Monoclinic KNa2H3F6 from first principles

This crystal was derived from CsHF2 (R-3m) by replacing Cs by K, then replacing 66.7% of the K by Na in an ordered pattern.

r2SCAN: meta-GGA DFT (our DFT code), gave the structure
HSE06: hybrid DFT (our DFT code), at the r2SCAN geometry
PBEsol: plane-wave DFT (our DFT code), relaxed for itself

Computing times, on virtual CPUs of a shared AMD EPYC server
Method | k-points | One run
r2SCAN (our DFT code) | 6×6×6 | 60 s on 1 CPU
PBEsol (our DFT code) | 6×6×6 | 43 s on 1 CPU
r2SCAN+D4 (our DFT code) | 6×6×6 | 31 s on 1 CPU
HLE17 (VASP) | 6×6×6 | not given
CAM-B3LYP (our DFT code) | 3×3×3 | 49 s on 1 CPU
HSE06 (our DFT code) | 3×3×3 | 36 s on 1 CPU
HSE06+BSE (VASP) | 4×4×4 | not given
One run is the wall time to compute the 12-atom cell from scratch, at fixed geometry with those k-points, plus any analysis of its bands, orbitals and charges, which differs between methods. The time of a method with +BSE in its name includes its semilocal bands and screening, but not the run whose gap it borrows.

data_KNa2H3F6
_symmetry_space_group_name_H-M 'C2/m'
_symmetry_Int_Tables_number 12
_cell_length_a 6.267
_cell_length_b 10.857
_cell_length_c 5.095
_cell_angle_alpha 90
_cell_angle_beta 114.83
_cell_angle_gamma 90
loop_
_atom_site_label
_atom_site_fract_x
_atom_site_fract_y
_atom_site_fract_z
H1 0 0 0.5
H2 0 0.3119 0.5
F1 0.0366 0 0.7382
F2 0.4013 0.1872 0.2555
Na1 0 0.166 0
K1 0 0.5 0

K has 6 F at 2.62 to 2.64 Å; Na has 6 F at 2.30 to 2.31 Å.

Property | r2SCAN | HSE06 | PBEsol
Band gap (eV) | 7.61 | 8.95 | 6.81
Formation energy (eV/atom) | −2.387 | n/a | −2.293
Volume per atom (Å³) | 13.11 | n/a | 13.43
Mean static permittivity | 5.6 | n/a | 5.1
Bulk modulus (GPa) | n/a | n/a | 29
Harmonic-mean electron mass (m_e) | 0.628 | n/a | 0.624

In r2SCAN the gap is direct in this ordered cell; the valence edge is mainly F p; the conduction edge is mainly K s and Na s. CAM-B3LYP typically makes a semiconductor's gap 2.5 eV too wide. The hybrid CAM-B3LYP in our DFT code disagrees on the band gap, giving 11.97 eV. Excitons were added by the Bethe-Salpeter equation (HSE06+BSE, in VASP), on PBEsol bands moved rigidly to the gap of HSE06. A supercell's folded zone can make an indirect gap and its exciton count as direct. In tests, such excitons' binding energies lay up to 35% above those of published calculations. The ions are held still. In a polar crystal their screening weakens the real binding, at times severalfold if it is well under 1 eV. The equation's k-mesh and limited bands can put its refractive index 5% off, or 10% near the absorption edge. HSE06's gap is often 1 to 3 eV too narrow in a wide-gap crystal, and about 1 eV in a thin film, which puts the excitons too low by as much, and an index up to 15% too high. In HSE06+BSE, the lowest direct exciton's binding energy is 2.30 eV, the lowest bright exciton's energy is 6.96 eV and the mean refractive index at 589 nm is 1.37. The binding energy counts from the smallest direct gap, and that exciton is dark or weak.

At 0 K, r2SCAN finds no imaginary vibration at the zone centre. Its r2SCAN energy of mixing from KHF2 and NaHF2 in the R-3m structure is +6 meV/atom.